Relaxed structures: CaMg2S3

Films of CaMg2S3 were cut with (10-10) or (11-20) faces. Each has the bulk's composition, and bare surfaces. Indices refer to the conventional cell of the ordered crystal (P-3m1). On the cubic axes of the simpler crystal in which Mg and Ca aren't told apart, (10-10) is of the type {211} and (11-20) is of the type {110}. The in-plane lattice was held at the bulk's, and all atoms relaxed.

CaMg2S3 (P-3m1), relaxed in N12 (VASP):
{"group": "P-3m1", "cell": {"a": 3.743, "c": 9.172}, "sites": [["Ca", "1a", 0, 0, 0], ["Mg", "2d", "1/3", "2/3", 0.3411], ["S", "1b", 0, 0, 0.5], ["S", "2d", "1/3", "2/3", 0.8147]]}

The (10-10) surface of CaMg2S3 (P-3m1), 9.8 Å film, relaxed in HSE06 (our DFT code):
18
Lattice="3.7917 0 0 0 9.296 0 0 0 21.7121" pbc="T T F"
S 0 7.498 6.467
Mg 0 3.47 7.186
Ca 1.896 9.001 7.362
S 1.896 4.666 7.704
S 0 1.577 8.534
Mg 0 6.378 8.59
Mg 1.896 3.187 9.84
S 1.896 7.595 9.843
Ca 0 0 10.856
S 0 4.648 10.856
S 1.896 1.701 11.869
Mg 1.896 6.109 11.872
Mg 0 2.918 13.122
S 0 7.718 13.178
S 1.896 4.63 14.008
Ca 1.896 0.295 14.35
Mg 0 5.826 14.526
S 0 1.798 15.245

The (10-10) surface of CaMg2S3 (P-3m1), 9.8 Å film, relaxed in PBEsol (our DFT code):
18
Lattice="3.7725 0 0 0 9.2386 0 0 0 21.7121" pbc="T T F"
S 0 7.442 6.498
Mg 0 3.436 7.178
Ca 1.886 8.935 7.396
S 1.886 4.654 7.705
S 0 1.555 8.554
Mg 0 6.323 8.629
Mg 1.886 3.15 9.823
S 1.886 7.56 9.852
Ca 0 0 10.856
S 0 4.619 10.856
S 1.886 1.679 11.86
Mg 1.886 6.089 11.889
Mg 0 2.916 13.084
S 0 7.683 13.158
S 1.886 4.584 14.007
Ca 1.886 0.303 14.316
Mg 0 5.802 14.534
S 0 1.797 15.214

The (10-10) surface of CaMg2S3 (P-3m1), 9.8 Å film, relaxed in r2SCAN (our DFT code):
18
Lattice="3.7954 0 0 0 9.3102 0 0 0 21.7121" pbc="T T F"
S 0 7.529 6.463
Mg 0 3.475 7.179
Ca 1.898 9.029 7.364
S 1.898 4.676 7.697
S 0 1.59 8.544
Mg 0 6.39 8.579
Mg 1.898 3.188 9.844
S 1.898 7.612 9.833
Ca 0 0 10.856
S 0 4.655 10.856
S 1.898 1.698 11.879
Mg 1.898 6.122 11.868
Mg 0 2.92 13.133
S 0 7.721 13.168
S 1.898 4.634 14.015
Ca 1.898 0.281 14.348
Mg 0 5.835 14.533
S 0 1.781 15.249

The (10-10) surface of CaMg2S3 (P-3m1), 9.8 Å film, relaxed in N12 (VASP):
18
Lattice="3.7432 0 0 0 9.1717 0 0 0 21.7121" pbc="T T F"
S 0 7.405 6.516
Mg 0 3.42 7.254
Ca 1.872 8.878 7.405
S 1.872 4.616 7.724
S 0 1.553 8.577
Mg 0 6.296 8.615
Mg 1.872 3.139 9.851
S 1.872 7.497 9.85
Ca 0 0 10.856
S 0 4.586 10.856
S 1.872 1.675 11.862
Mg 1.872 6.032 11.861
Mg 0 2.875 13.097
S 0 7.619 13.135
S 1.872 4.556 13.989
Ca 1.872 0.294 14.308
Mg 0 5.752 14.458
S 0 1.767 15.196

The (11-20) surface of CaMg2S3 (P-3m1), 9.4 Å film, relaxed in HSE06 (our DFT code):
30
Lattice="9.296 0 0 0 6.5675 0 0 0 20.5449" pbc="T T F"
S 1.778 0.968 6.382
Ca 0 3.284 6.386
S 7.518 5.599 6.382
S 4.648 3.284 6.564
Mg 6.092 1.103 6.842
Mg 3.204 5.464 6.842
Mg 3.136 2.145 8.245
Mg 6.16 4.422 8.245
Ca 0 0 8.25
S 7.656 2.269 8.319
S 1.64 4.299 8.319
S 4.648 0 8.476
S 1.709 1.041 10.272
Mg 6.155 1.161 10.272
Ca 0 3.284 10.272
S 4.648 3.284 10.272
Mg 3.141 5.407 10.272
S 7.587 5.527 10.272
S 4.648 0 12.069
S 7.656 2.269 12.226
S 1.64 4.299 12.226
Ca 0 0 12.295
Mg 3.136 2.145 12.3
Mg 6.16 4.422 12.3
Mg 6.092 1.103 13.703
Mg 3.204 5.464 13.703
S 4.648 3.284 13.981
S 1.778 0.968 14.163
Ca 0 3.284 14.159
S 7.518 5.599 14.163

The (11-20) surface of CaMg2S3 (P-3m1), 9.4 Å film, relaxed in PBEsol (our DFT code):
30
Lattice="9.2386 0 0 0 6.5341 0 0 0 20.5449" pbc="T T F"
S 1.752 0.978 6.403
Ca 0 3.267 6.418
S 7.487 5.556 6.403
S 4.619 3.267 6.574
Mg 6.057 1.094 6.84
Mg 3.181 5.44 6.84
Ca 0 0 8.265
Mg 3.113 2.136 8.268
S 7.618 2.253 8.334
S 1.62 4.281 8.334
Mg 6.126 4.398 8.268
S 4.619 0 8.492
S 1.687 1.043 10.272
Mg 6.134 1.155 10.272
Ca 0 3.267 10.272
S 4.619 3.267 10.272
Mg 3.105 5.379 10.272
S 7.552 5.491 10.272
S 4.619 0 12.053
S 7.618 2.253 12.211
S 1.62 4.281 12.211
Ca 0 0 12.28
Mg 3.113 2.136 12.277
Mg 6.126 4.398 12.277
Mg 6.057 1.094 13.705
Mg 3.181 5.44 13.705
S 4.619 3.267 13.971
S 1.752 0.978 14.142
Ca 0 3.267 14.127
S 7.487 5.556 14.142

The (11-20) surface of CaMg2S3 (P-3m1), 9.4 Å film, relaxed in r2SCAN (our DFT code):
30
Lattice="9.3102 0 0 0 6.5738 0 0 0 20.5449" pbc="T T F"
S 1.777 0.97 6.382
Ca 0 3.287 6.382
S 7.534 5.604 6.382
S 4.655 3.287 6.562
Mg 6.103 1.106 6.835
Mg 3.207 5.468 6.835
Ca 0 0 8.25
Mg 3.138 2.148 8.247
Mg 6.172 4.426 8.247
S 7.669 2.27 8.318
S 1.641 4.304 8.318
S 4.655 0 8.472
S 1.706 1.044 10.272
Mg 6.166 1.16 10.272
Ca 0 3.287 10.272
S 4.655 3.287 10.272
Mg 3.144 5.414 10.272
S 7.604 5.53 10.272
S 4.655 0 12.073
S 7.669 2.27 12.226
S 1.641 4.304 12.226
Ca 0 0 12.295
Mg 3.138 2.148 12.298
Mg 6.172 4.426 12.298
Mg 6.103 1.106 13.71
Mg 3.207 5.468 13.71
S 4.655 3.287 13.983
S 1.777 0.97 14.163
Ca 0 3.287 14.163
S 7.534 5.604 14.163

The (11-20) surface of CaMg2S3 (P-3m1), 9.4 Å film, relaxed in N12 (VASP):
30
Lattice="9.1717 0 0 0 6.4833 0 0 0 20.5449" pbc="T T F"
S 1.752 0.953 6.425
Ca 0 3.242 6.439
S 7.419 5.53 6.425
S 4.586 3.242 6.603
Mg 6.013 1.088 6.885
Mg 3.159 5.395 6.885
Ca 0 0 8.272
Mg 3.095 2.117 8.268
S 7.559 2.242 8.342
S 1.613 4.241 8.342
Mg 6.077 4.366 8.268
S 4.586 0 8.499
S 1.684 1.027 10.272
Mg 6.075 1.147 10.272
Ca 0 3.242 10.272
S 4.586 3.242 10.272
Mg 3.096 5.337 10.272
S 7.488 5.457 10.272
S 4.586 0 12.046
S 7.559 2.242 12.203
S 1.613 4.241 12.203
Ca 0 0 12.273
Mg 3.095 2.117 12.277
Mg 6.077 4.366 12.277
Mg 6.013 1.088 13.66
Mg 3.159 5.395 13.66
S 4.586 3.242 13.942
S 1.752 0.953 14.12
Ca 0 3.242 14.106
S 7.419 5.53 14.12
